Relaxed structures: LaCu2Ga3

In LaCu2Ga3, one Ga atom in 18 was replaced by Sn, Hg or Pb. All runs used one cell of 36 atoms, in which the atoms and the lattice relaxed.

LaCu2Ga3 (P6/mmm), relaxed in HSE06:
{"group": "P6/mmm", "cell": {"a": 5.442, "c": 4.121}, "sites": [["Cu", "2c", "1/3", "2/3", 0], ["Ga", "3g", 0, 0.5, 0.5], ["La", "1a", 0, 0, 0]]}

Sn substituting for Ga in LaCu2Ga3 (P6/mmm), 1 in 18, relaxed in r2SCAN:
{"group": "C2/m", "cell": {"a": 16.14, "b": 9.576, "c": 9.794, "beta": 123.28}, "sites": [["Cu", "8j", 0.0831, 0.3294, 0.2494], ["Cu", "8j", 0.0839, 0.1826, 0.7531], ["Cu", "8j", 0.2494, 0.1709, 0.2495], ["Ga", "2b", 0, 0.5, 0], ["Ga", "4e", 0.25, 0.25, 0], ["Ga", "4f", 0.25, 0.25, 0.5], ["Ga", "4i", 0.1661, 0, 0.9984], ["Ga", "4i", 0.1702, 0.5, 0.5003], ["Ga", "8j", 0.0835, 0.2497, 0.0018], ["Ga", "8j", 0.0841, 0.2618, 0.5002], ["La", "4i", 0.0827, 0, 0.248], ["La", "4i", 0.0841, 0.5, 0.7518], ["La", "4i", 0.2494, 0.5, 0.2482], ["Sn", "2c", 0, 0, 0.5]]}

Sn substituting for Ga in LaCu2Ga3 (P6/mmm), 1 in 18, relaxed in PBEsol:
{"group": "C2/m", "cell": {"a": 16.032, "b": 9.49, "c": 9.724, "beta": 123.29}, "sites": [["Cu", "8j", 0.0832, 0.3303, 0.2494], ["Cu", "8j", 0.0839, 0.1821, 0.7531], ["Cu", "8j", 0.2494, 0.1698, 0.2493], ["Ga", "2b", 0, 0.5, 0], ["Ga", "4e", 0.25, 0.25, 0], ["Ga", "4f", 0.25, 0.25, 0.5], ["Ga", "4i", 0.1659, 0, 0.9978], ["Ga", "4i", 0.1707, 0.5, 0.5004], ["Ga", "8j", 0.0835, 0.2497, 0.0019], ["Ga", "8j", 0.0839, 0.2619, 0.5002], ["La", "4i", 0.0826, 0, 0.2481], ["La", "4i", 0.0841, 0.5, 0.7519], ["La", "4i", 0.2497, 0.5, 0.2483], ["Sn", "2c", 0, 0, 0.5]]}

Sn substituting for Ga in LaCu2Ga3 (P6/mmm), 1 in 18, relaxed in HSE06:
{"group": "C2/m", "cell": {"a": 16.212, "b": 9.616, "c": 9.867, "beta": 123.2}, "sites": [["Cu", "8j", 0.0833, 0.3293, 0.2494], ["Cu", "8j", 0.0839, 0.1812, 0.7527], ["Cu", "8j", 0.2495, 0.1711, 0.2496], ["Ga", "2b", 0, 0.5, 0], ["Ga", "4e", 0.25, 0.25, 0], ["Ga", "4f", 0.25, 0.25, 0.5], ["Ga", "4i", 0.1662, 0, 0.9989], ["Ga", "4i", 0.1703, 0.5, 0.5004], ["Ga", "8j", 0.0834, 0.2497, 0.0015], ["Ga", "8j", 0.0838, 0.2618, 0.5001], ["La", "4i", 0.0828, 0, 0.2483], ["La", "4i", 0.0839, 0.5, 0.7515], ["La", "4i", 0.2495, 0.5, 0.2483], ["Sn", "2c", 0, 0, 0.5]]}

Hg substituting for Ga in LaCu2Ga3 (P6/mmm), 1 in 18, relaxed in r2SCAN:
{"group": "C2/m", "cell": {"a": 16.172, "b": 9.478, "c": 9.822, "beta": 123.27}, "sites": [["Cu", "8j", 0.0826, 0.3316, 0.2496], ["Cu", "8j", 0.0849, 0.1785, 0.7552], ["Cu", "8j", 0.2496, 0.3321, 0.7505], ["Ga", "2b", 0, 0.5, 0], ["Ga", "4e", 0.25, 0.25, 0], ["Ga", "4f", 0.25, 0.25, 0.5], ["Ga", "4i", 0.1656, 0, 0.9974], ["Ga", "4i", 0.1683, 0.5, 0.4998], ["Ga", "8j", 0.0833, 0.2559, 0.4999], ["Ga", "8j", 0.0835, 0.2498, 0.002], ["Hg", "2c", 0, 0, 0.5], ["La", "4i", 0.0832, 0, 0.2477], ["La", "4i", 0.0835, 0.5, 0.7503], ["La", "4i", 0.2488, 0.5, 0.2484]]}

Hg substituting for Ga in LaCu2Ga3 (P6/mmm), 1 in 18, relaxed in PBEsol:
{"group": "C2/m", "cell": {"a": 16.052, "b": 9.4, "c": 9.753, "beta": 123.26}, "sites": [["Cu", "8j", 0.0824, 0.3318, 0.2496], ["Cu", "8j", 0.0847, 0.1782, 0.7551], ["Cu", "8j", 0.2496, 0.3324, 0.7504], ["Ga", "2b", 0, 0.5, 0], ["Ga", "4e", 0.25, 0.25, 0], ["Ga", "4f", 0.25, 0.25, 0.5], ["Ga", "4i", 0.1656, 0, 0.9973], ["Ga", "4i", 0.1686, 0.5, 0.4998], ["Ga", "8j", 0.0833, 0.2558, 0.5001], ["Ga", "8j", 0.0836, 0.2498, 0.0023], ["Hg", "2c", 0, 0, 0.5], ["La", "4i", 0.0832, 0, 0.2478], ["La", "4i", 0.0835, 0.5, 0.7504], ["La", "4i", 0.2489, 0.5, 0.2483]]}

Hg substituting for Ga in LaCu2Ga3 (P6/mmm), 1 in 18, relaxed in HSE06:
{"group": "C2/m", "cell": {"a": 16.261, "b": 9.51, "c": 9.898, "beta": 123.18}, "sites": [["Cu", "8j", 0.0828, 0.332, 0.2496], ["Cu", "8j", 0.0851, 0.1768, 0.7553], ["Cu", "8j", 0.2496, 0.3321, 0.7504], ["Ga", "2b", 0, 0.5, 0], ["Ga", "4e", 0.25, 0.25, 0], ["Ga", "4f", 0.25, 0.25, 0.5], ["Ga", "4i", 0.1657, 0, 0.9978], ["Ga", "4i", 0.1682, 0.5, 0.4998], ["Ga", "8j", 0.0831, 0.2553, 0.4997], ["Ga", "8j", 0.0835, 0.2499, 0.0017], ["Hg", "2c", 0, 0, 0.5], ["La", "4i", 0.0832, 0, 0.2477], ["La", "4i", 0.0833, 0.5, 0.75], ["La", "4i", 0.2488, 0.5, 0.2482]]}

Pb substituting for Ga in LaCu2Ga3 (P6/mmm), 1 in 18, relaxed in r2SCAN:
{"group": "C2/m", "cell": {"a": 16.084, "b": 9.654, "c": 9.801, "beta": 123.15}, "sites": [["Cu", "8j", 0.0833, 0.3279, 0.249], ["Cu", "8j", 0.0844, 0.1893, 0.7545], ["Cu", "8j", 0.2492, 0.1731, 0.2492], ["Ga", "2b", 0, 0.5, 0], ["Ga", "4e", 0.25, 0.25, 0], ["Ga", "4f", 0.25, 0.25, 0.5], ["Ga", "4i", 0.166, 0, 0.9979], ["Ga", "4i", 0.171, 0.5, 0.5007], ["Ga", "8j", 0.0834, 0.2492, 0.0022], ["Ga", "8j", 0.084, 0.267, 0.5], ["La", "4i", 0.0827, 0, 0.247], ["La", "4i", 0.0845, 0.5, 0.7529], ["La", "4i", 0.249, 0.5, 0.2473], ["Pb", "2c", 0, 0, 0.5]]}

Pb substituting for Ga in LaCu2Ga3 (P6/mmm), 1 in 18, relaxed in PBEsol:
{"group": "C2/m", "cell": {"a": 15.979, "b": 9.564, "c": 9.731, "beta": 123.15}, "sites": [["Cu", "8j", 0.0832, 0.3288, 0.2491], ["Cu", "8j", 0.0842, 0.1887, 0.7545], ["Cu", "8j", 0.2491, 0.1717, 0.2491], ["Ga", "2b", 0, 0.5, 0], ["Ga", "4e", 0.25, 0.25, 0], ["Ga", "4f", 0.25, 0.25, 0.5], ["Ga", "4i", 0.1657, 0, 0.9969], ["Ga", "4i", 0.1716, 0.5, 0.5006], ["Ga", "8j", 0.0835, 0.2494, 0.0025], ["Ga", "8j", 0.0838, 0.2669, 0.5002], ["La", "4i", 0.0825, 0, 0.247], ["La", "4i", 0.0845, 0.5, 0.7529], ["La", "4i", 0.2491, 0.5, 0.2473], ["Pb", "2c", 0, 0, 0.5]]}

Pb substituting for Ga in LaCu2Ga3 (P6/mmm), 1 in 18, relaxed in HSE06:
{"group": "C2/m", "cell": {"a": 16.169, "b": 9.689, "c": 9.876, "beta": 123.08}, "sites": [["Cu", "8j", 0.0835, 0.3281, 0.249], ["Cu", "8j", 0.0845, 0.1873, 0.7541], ["Cu", "8j", 0.2492, 0.1732, 0.2493], ["Ga", "2b", 0, 0.5, 0], ["Ga", "4e", 0.25, 0.25, 0], ["Ga", "4f", 0.25, 0.25, 0.5], ["Ga", "4i", 0.1661, 0, 0.9985], ["Ga", "4i", 0.1712, 0.5, 0.5008], ["Ga", "8j", 0.0833, 0.2492, 0.0018], ["Ga", "8j", 0.0837, 0.2668, 0.4998], ["La", "4i", 0.0826, 0, 0.2472], ["La", "4i", 0.0843, 0.5, 0.7525], ["La", "4i", 0.249, 0.5, 0.2473], ["Pb", "2c", 0, 0, 0.5]]}
